Magnetic moments of NaNiMo2O8 (P2/c)

The starting structure is that of NaCrW2O8 (P2/c), with Cr replaced by Ni, and W replaced by Mo.

Method
VASP relaxed the atoms and the lattice in PBE+U, with PBE PAW potentials (O, Na_pv, Ni_pv, Mo_pv), a 520 eV cutoff, Gaussian smearing of 0.05 eV, U = 6.2 eV on Ni d, U = 4.38 eV on Mo d and 2×4×5 k-points along the computed cell's own vectors. r2SCAN was run once at that geometry, with no U, from the same starting spins. The spins are collinear and spin–orbit coupling is left out, so no moment has an orbital part. An atom's moment is the part within a sphere round it, so the atoms' moments needn't add up to the cell's. In a test, such moments on V to Ni lay typically 0.2 to 0.4 μB from measured ordered moments. In a test, a search of spin orders like the one below ended with antiparallel spins for three in four known antiferromagnets, and with parallel ones for seven in eight ferromagnets.

Computing times, on virtual CPUs of a shared Intel Xeon server
Method | k-points | Work | Runs | Total CPU time
PBE+U (VASP) | 2×4×5 | 1 cell of 24 atoms, relaxed | 17 | 14 h
r2SCAN (VASP) | 2×4×5 | 1 cell of 24 atoms, fixed geometry | 1 | 60 min
A total includes any relaxation, mostly from another method's geometry, and further runs for band edges, spin states, other properties or references, whose cells and meshes can differ.

In a metal, r2SCAN tends to overstate moments. The PBE+U formation energy is against the pure elements, each relaxed by the same method but with no U on Ni or Mo. It includes the fitted corrections of Wang et al. (2021) that the Materials Project uses: −0.687 eV for each O, −2.541 eV for each Ni and −3.202 eV for each Mo. In a test on known compounds, such values lay typically 0.05 eV per atom from measured enthalpies, and over 0.18 in one case of ten. It doesn't show whether the crystal is stable against other compounds.

Structure
The crystal is monoclinic, P2/c (No. 13), with a = 9.841 Å, b = 5.767 Å, c = 5.042 Å, β = 90.5°. These and the sites are of the conventional cell, and the computed one has 24 atoms.

Element | Site | Position | Spin moment in PBE+U (μB) | Spin moment in r2SCAN (μB)
O | 4g | 0.1234, 0.1259, 0.9102 | −0.12 | 0.22
O | 4g | 0.3276, 0.0857, 0.5263 | −0.07 | 0.06
O | 4g | 0.1099, 0.3837, 0.3968 | −0.06 | 0.16
O | 4g | 0.3526, 0.3789, 0.1147 | −0.02 | 0.02
Na | 2f | 1/2, 0.7060, 1/4 | 0.00 | 0.00
Ni | 2e | 0, 0.6464, 1/4 | 1.50 | 1.94
Mo | 4g | 0.2322, 0.1892, 0.2269 | 0.08 | −0.01

Results
Property | Method and value
Net spin moment of the 24-atom cell | PBE+U gives 2.00 μB, r2SCAN gives 5.98 μB
Formation energy | PBE+U gives −1.833 eV/atom
Volume | PBE+U gives 11.92 Å³ per atom

In PBE+U the state given has parallel spins, and no gap or one of under 0.1 eV. Its spins started with sizes of 3 μB on Ni and 1 μB on Mo. The crystal was first relaxed from a start with parallel spins, and one other pattern of signs was then tried at that geometry. The first state is the one given. The other had antiparallel spins that cancel, and lay 363 meV per atom of Ni above it. An order that wasn't tried may lie lower. The relaxation kept the symmetry of the atoms and their starting spins. Any distortions of under 0.02 Å were then averaged out. r2SCAN reached another spin state than PBE+U did.